DyEu4Cd24 (I-43m)

The starting structure is that of Mg24Dy5 (I-43m), with the Dy on one of its sites replaced by Eu, and Mg replaced by Cd.

VASP relaxed the atoms and the lattice in PBE+U, with PBE PAW potentials (Cd, Eu, Dy_3), a 520 eV cutoff, Gaussian smearing of 0.1 eV, U = 6 eV on Eu f and 3×3×3 k-points along the computed cell's own vectors. The spins are collinear and spin–orbit coupling is left out, so no moment has an orbital part. An atom's moment is the part within a sphere round it, so the atoms' moments needn't add up to the cell's. In a test, a search of spin orders like the one below ended with antiparallel spins for three in four known antiferromagnets, and with parallel ones for seven in eight ferromagnets.

Computing times, on virtual CPUs of a shared Intel Xeon server
Method | k-points | Work | Runs | Total CPU time
PBE+U (VASP) | 3×3×3 | 1 cell of 29 atoms, relaxed | 4 | 29 h
A total includes any relaxation, mostly from another method's geometry, and further runs for band edges, spin states, other properties or references, whose cells and meshes can differ.

The 4f electrons of Dy are frozen in the core, as in Dy³⁺, so no computed moment includes theirs. By Hund's rules the free ion has 10 μB, from spin and orbit together, and a crystal's field can lower that. The PBE+U formation energy is against the pure elements, each relaxed by the same method, and has no fitted corrections. In a test on known compounds, such values lay typically 0.05 eV per atom from measured enthalpies, and over 0.18 in one case of ten. It doesn't show whether the crystal is stable against other compounds.

The crystal is cubic, I-43m (No. 217), with a = 11.328 Å. These and the sites are of the conventional cell, and the computed one has 29 atoms.

Element | Site | Position | Spin moment in PBE+U, without the 4f electrons of Dy (μB)
Cd | 24g | 0.1431, 0.1431, 0.4771 | 0.01
Cd | 24g | 0.0883, 0.0883, 0.7226 | 0.01
Eu | 8c | 0.1921, 0.1921, 0.1921 | 6.77
Dy | 2a | 0, 0, 0 | 0.20

Net spin moment of the 29-atom cell, without the 4f electrons of Dy: PBE+U gives 30.18 μB
Formation energy: PBE+U gives −0.201 eV/atom
Volume: PBE+U gives 25.06 Å³ per atom

In PBE+U the state given has parallel spins, and no gap or one of under 0.1 eV. Its spins started with sizes of 7 μB on Eu. The crystal was first relaxed from a start with parallel spins, and two other patterns of signs were then tried at that geometry. The first state is the one given. The nearest other had antiparallel spins that don't cancel, with a net moment of 15.19 μB for this cell, and lay 10 meV per atom of Eu above it. An order that wasn't tried may lie lower. The relaxation kept the symmetry of the atoms and their starting spins. Any distortions of under 0.02 Å were then averaged out.